Cubic Ba4SO3 from first principles

This crystal was built from BaO (F-43m) by replacing 25% of the O by S in an ordered pattern.

We optimised the atoms and lattice with plane-wave PBEsol in Quantum ESPRESSO, keeping the symmetry. For comparison we relaxed it with the hybrid HSE06 (VASP) and the machine-learned potential MACE-MPA-0.

Computing times, on virtual CPUs of a shared AMD EPYC server
Method | k-points | One run
PBEsol (Quantum ESPRESSO) | 4×4×4 | 3.4 min on 1 CPU
r2SCAN (VASP) | 4×4×4 | not given
DD-r2SCANH (VASP) | 2×2×2 | not given
HSE06 (VASP) | 3×3×3 | not given
MACE-MPA-0 | n/a | under 1 s on 1 CPU
One run is the wall time to compute the 8-atom cell from scratch, at fixed geometry with those k-points, plus any analysis of its bands, orbitals and charges, which differs between methods. One run of DD-r2SCANH (VASP) leaves out the run for its permittivity. Semilocal runs correct the energies, forces and stresses of HSE06 (VASP) for a coarse k-mesh, and a single run's time leaves them out.

The formation energy's elemental references include the S8 molecule. The HSE06 k-mesh is coarse, which can put its gap about 0.05 eV off.

Property | Method and value
Band gap (eV) | PBEsol gives 2.26, HSE06 gives 3.58
Formation energy (eV/atom) | PBEsol gives −2.304, HSE06 gives −2.376, MACE-MPA-0 gives −2.336
Volume per atom (Å³) | PBEsol gives 28.81, HSE06 gives 29.21, MACE-MPA-0 gives 30.31
Bulk modulus (GPa) | PBEsol gives 47
Harmonic-mean electron mass (m_e) | HSE06 gives 0.409
Shear modulus (GPa) | PBEsol gives 5

In PBEsol the gap is direct in this ordered cell; the valence edge is mainly O p.

At 0 K, PBEsol finds no imaginary vibration at the zone centre, though MACE-MPA-0 finds almost no stiffness against one strain. Its PBEsol energy of mixing from BaO and BaS in the F-43m structure is +45 meV/atom.

The crystal is cubic (P-43m). Its primitive cell in POSCAR format:
Ba4SO3
1.0
0 0 6.1308
6.1308 0 0
0 6.1308 0
S O Ba
1 3 4
Direct
0.75 0.75 0.75
0.75 0.25 0.25
0.25 0.75 0.25
0.25 0.25 0.75
0.0236 0.0236 0.0236
0.0236 0.4764 0.4764
0.4764 0.0236 0.4764
0.4764 0.4764 0.0236

Ba has 3 O at 2.58 and 1 S at 2.91 Å.